Relaxed structures: Bi2Sb2Se3STe2

Shear strain was applied to Bi2Sb2Se3STe2 between [100] and [010]. The strain is the decrease of the right angle between them, in hundredths of a radian. Indices refer to the conventional cell of the ordered crystal (Pm). On the hexagonal axes of the simpler crystal in which S and Se aren't told apart, [010] is of the type <11-20> and [100] is of the type <10-10>. Only the atoms relaxed in the strained cells.

Bi2Sb2Se3STe2 (Pm), relaxed in LDA (CP2K):
{"group": "Pm", "cell": {"a": 7.16, "b": 4.131, "c": 9.678, "beta": 104.16}, "sites": [["Bi", "1a", 0.5965, 0, 0.7814], ["Bi", "1b", 0.0925, 0.5, 0.7796], ["S", "1a", 0.784, 0, 0.3642], ["Sb", "1a", 0.4143, 0, 0.2251], ["Sb", "1b", 0.9011, 0.5, 0.2213], ["Se", "1a", 0.2044, 0, 0.6144], ["Se", "1b", 0.2942, 0.5, 0.3803], ["Se", "1b", 0.7071, 0.5, 0.6134], ["Te", "1a", 0.0035, 0, 0.0126], ["Te", "1b", 0.5024, 0.5, 0.0078]]}

Bi2Sb2Se3STe2 (Pm), +0.75% shear strain between [100] and [010], relaxed in PBE+D3(BJ) (VASP):
10
Lattice="-0.0155 -4.1445 0 7.1799 0.0269 0.0002 -2.3738 -0.0089 9.5796" pbc="T T T"
Te 3.583 -2.06 0.079
Te -0.005 -0.002 0.122
Sb 2.424 -4.128 2.132
Sb 5.938 -2.038 2.098
S 4.752 -4.122 3.41
Se 1.202 -2.06 3.59
Se 3.614 -2.07 5.929
Se 0.006 -0.01 5.94
Bi -1.194 -2.08 7.507
Bi 2.425 0.004 7.514

Bi2Sb2Se3STe2 (Pm), +0.75% shear strain between [100] and [010], relaxed in LDA (CP2K):
10
Lattice="-0.0155 -4.1309 0 7.1596 0.0268 0.0006 -2.3665 -0.0089 9.3854" pbc="T T T"
Te 3.571 -2.053 0.074
Te -0.005 -0.002 0.118
Sb 2.419 -4.115 2.112
Sb 5.92 -2.031 2.077
S 4.735 -4.11 3.418
Se 1.199 -2.054 3.569
Se 3.603 -2.062 5.758
Se 0.01 -0.008 5.767
Bi -1.19 -2.072 7.317
Bi 2.422 0.004 7.334

Bi2Sb2Se3STe2 (Pm), +1.5% shear strain between [100] and [010], relaxed in PBE+D3(BJ) (VASP):
10
Lattice="-0.0311 -4.1445 0 7.1799 0.0539 0.0002 -2.3738 -0.0178 9.5796" pbc="T T T"
Te 3.575 -2.047 0.079
Te -0.005 -0.004 0.121
Sb 2.409 -4.112 2.132
Sb 5.931 -2.003 2.098
S 4.736 -4.099 3.41
Se 1.195 -2.047 3.592
Se 3.607 -2.068 5.929
Se 0.005 -0.02 5.939
Bi -1.202 -2.088 7.506
Bi 2.425 0.008 7.514

Bi2Sb2Se3STe2 (Pm), +1.5% shear strain between [100] and [010], relaxed in LDA (CP2K):
10
Lattice="-0.031 -4.1309 0 7.1596 0.0537 0.0006 -2.3665 -0.0177 9.3854" pbc="T T T"
Te 3.563 -2.041 0.074
Te -0.005 -0.004 0.118
Sb 2.404 -4.1 2.112
Sb 5.913 -1.997 2.077
S 4.719 -4.089 3.418
Se 1.191 -2.043 3.569
Se 3.595 -2.06 5.758
Se 0.009 -0.016 5.767
Bi -1.198 -2.079 7.317
Bi 2.422 0.008 7.334

Bi2Sb2Se3STe2 (Pm), +2.25% shear strain between [100] and [010], relaxed in PBE+D3(BJ) (VASP):
10
Lattice="-0.0466 -4.1445 0 7.1799 0.0808 0.0002 -2.3738 -0.0267 9.5796" pbc="T T T"
Te 3.567 -2.035 0.078
Te -0.006 -0.005 0.122
Sb 2.395 -4.095 2.13
Sb 5.924 -1.969 2.098
S 4.72 -4.077 3.41
Se 1.187 -2.035 3.588
Se 3.598 -2.066 5.929
Se 0.005 -0.028 5.942
Bi -1.21 -2.095 7.508
Bi 2.425 0.01 7.514

Bi2Sb2Se3STe2 (Pm), +2.25% shear strain between [100] and [010], relaxed in LDA (CP2K):
10
Lattice="-0.0465 -4.1309 0 7.1596 0.0805 0.0006 -2.3665 -0.0266 9.3854" pbc="T T T"
Te 3.555 -2.028 0.074
Te -0.006 -0.005 0.117
Sb 2.388 -4.084 2.113
Sb 5.906 -1.963 2.075
S 4.703 -4.067 3.416
Se 1.182 -2.031 3.569
Se 3.587 -2.057 5.76
Se 0.01 -0.024 5.767
Bi -1.204 -2.085 7.316
Bi 2.422 0.012 7.336
